FeV2O5 (Cmcm)

The starting structure is that of FeTi2O5 (Cmcm), with Ti replaced by V.

Method
VASP relaxed the atoms and the lattice in PBE+U, with PBE PAW potentials (O, V_pv, Fe_pv), a 520 eV cutoff, Gaussian smearing of 0.05 eV, U = 3.25 eV on V d, U = 5.3 eV on Fe d and 7×7×2 k-points along the computed cell's own vectors. r2SCAN was run once at that geometry, with no U, from the same starting spins. The spins are collinear and spin–orbit coupling is left out, so no moment has an orbital part. An atom's moment is the part within a sphere round it, so the atoms' moments needn't add up to the cell's. In a test, such moments on V to Ni lay typically 0.2 to 0.4 μB from measured ordered moments. In a test, a search of spin orders like the one below ended with antiparallel spins for three in four known antiferromagnets, and with parallel ones for seven in eight ferromagnets.

Computing times, on virtual CPUs of a shared server
Method | k-points | Work | Runs | Total CPU time
PBE+U (VASP) | 7×7×2 | 1 cell of 16 atoms, relaxed | 5 | 3.3 h
r2SCAN (VASP) | 7×7×2 | 1 cell of 16 atoms, fixed geometry | 1 | 56 min
A total includes any relaxation, mostly from another method's geometry, and further runs for band edges, spin states, other properties or references, whose cells and meshes can differ.

The PBE+U formation energy is against the pure elements, each relaxed by the same method but with no U on V or Fe. It includes the fitted corrections of Wang et al. (2021) that the Materials Project uses: −0.687 eV for each O, −1.700 eV for each V and −2.256 eV for each Fe. In a test on known compounds, such values lay typically 0.05 eV per atom from measured enthalpies, and over 0.18 in one case of ten. It doesn't show whether the crystal is stable against other compounds.

Structure
The crystal is orthorhombic, Cmcm (No. 63), with a = 3.838 Å, b = 9.711 Å, c = 10.167 Å. These and the sites are of the conventional cell, and the computed one has 16 atoms.

Element | Site | Position | Spin moment in PBE+U (μB) | Spin moment in r2SCAN (μB)
O | 8f | 0, 0.6943, 0.0587 | 0.01 | 0.03
O | 8f | 0, 0.0363, 0.6133 | −0.08 | −0.06
O | 4c | 0, 0.2172, 1/4 | 0.03 | 0.10
V | 8f | 0, 0.1395, 0.0683 | 1.11 | 1.16
Fe | 4c | 0, 0.1889, 3/4 | 3.72 | 3.72

Results
Net spin moment of the 16-atom cell: PBE+U gives 12.00 μB, r2SCAN gives 12.68 μB
Formation energy: PBE+U gives −2.248 eV/atom
Volume: PBE+U gives 11.84 Å³ per atom

In PBE+U the state given has parallel spins, and a gap at the computed k-points. Its spins started with sizes of 3 μB on V and 5 μB on Fe. The crystal was first relaxed from a start with parallel spins, and two other patterns of signs were then tried at that geometry. The first state is the one given. The nearest other had antiparallel spins that don't cancel, with a net moment of 4.00 μB for this cell, and lay 80 meV per atom of Fe or V above it. An order that wasn't tried may lie lower. The relaxation kept the symmetry of the atoms and their starting spins. Any distortions of under 0.02 Å were then averaged out. r2SCAN reached another spin state than PBE+U did.